Relaxed structures: Si

One point defect at a time was put into pure Si: Si vacancy; Si interstitial; O interstitial. The perfect cell has 32 atoms. Its lattice was held, and the atoms relaxed.

A neutral Si vacancy in Si (Ia-3), 32-atom cell, relaxed in PBE (VASP):
{"group": "R3", "cell": {"a": 9.415, "c": 23.063}, "sites": [["Si", "3a", 0, 0, 0.0721], ["Si", "3a", 0, 0, 0.1747], ["Si", "3a", 0, 0, 0.3228], ["Si", "3a", 0, 0, 0.4237], ["Si", "3a", 0, 0, 0.6234], ["Si", "3a", 0, 0, 0.8229], ["Si", "3a", 0, 0, 0.9238], ["Si", "9b", 0.0244, 0.2495, 0.6833], ["Si", "9b", 0.0318, 0.2642, 0.9384], ["Si", "9b", 0.0349, 0.2692, 0.4361], ["Si", "9b", 0.0408, 0.2746, 0.1897], ["Si", "9b", 0.099, 0.7016, 0.4773], ["Si", "9b", 0.0995, 0.7073, 0.7237], ["Si", "9b", 0.1011, 0.6988, 0.9749], ["Si", "9b", 0.108, 0.6909, 0.2301]]}

A neutral Si interstitial in Si (Ia-3), 32-atom cell, relaxed in PBE (VASP):
{"group": "C2", "cell": {"a": 13.315, "b": 13.315, "c": 9.415, "beta": 135.0}, "sites": [["Si", "2a", 0, 0.3662, 0], ["Si", "4c", 0.0108, 0.9458, 0.6368], ["Si", "4c", 0.0155, 0.6922, 0.1399], ["Si", "4c", 0.0261, 0.2005, 0.1488], ["Si", "4c", 0.0261, 0.4455, 0.6504], ["Si", "4c", 0.1191, 0.5536, 0.3611], ["Si", "4c", 0.1214, 0.2026, 0.651], ["Si", "4c", 0.123, 0.9486, 0.1511], ["Si", "4c", 0.1235, 0.7973, 0.8444], ["Si", "4c", 0.1245, 0.6909, 0.644], ["Si", "4c", 0.1257, 0.3034, 0.8643], ["Si", "4c", 0.1319, 0.0532, 0.3624], ["Si", "4c", 0.1999, 0.4569, 0.2505], ["Si", "4c", 0.2072, 0.0549, 0.8398], ["Si", "4c", 0.2176, 0.7941, 0.3318], ["Si", "4c", 0.2297, 0.5462, 0.8526], ["Si", "4c", 0.244, 0.2934, 0.3824]]}

A neutral O interstitial in Si (Ia-3), 32-atom cell, relaxed in PBE (VASP):
{"group": "C2", "cell": {"a": 13.315, "b": 13.315, "c": 9.415, "beta": 135.0}, "sites": [["O", "2a", 0, 0.4137, 0], ["Si", "4c", 0.018, 0.9458, 0.6445], ["Si", "4c", 0.0182, 0.6911, 0.1436], ["Si", "4c", 0.0242, 0.4459, 0.6485], ["Si", "4c", 0.0299, 0.2038, 0.1527], ["Si", "4c", 0.1225, 0.0501, 0.3407], ["Si", "4c", 0.1234, 0.1977, 0.6493], ["Si", "4c", 0.1236, 0.298, 0.8505], ["Si", "4c", 0.124, 0.6918, 0.6455], ["Si", "4c", 0.1243, 0.944, 0.145], ["Si", "4c", 0.1258, 0.7964, 0.8492], ["Si", "4c", 0.1283, 0.5542, 0.3736], ["Si", "4c", 0.1603, 0.4521, 0.2081], ["Si", "4c", 0.2186, 0.0493, 0.8437], ["Si", "4c", 0.2195, 0.7933, 0.3386], ["Si", "4c", 0.2277, 0.5459, 0.8548], ["Si", "4c", 0.2431, 0.2958, 0.3757]]}
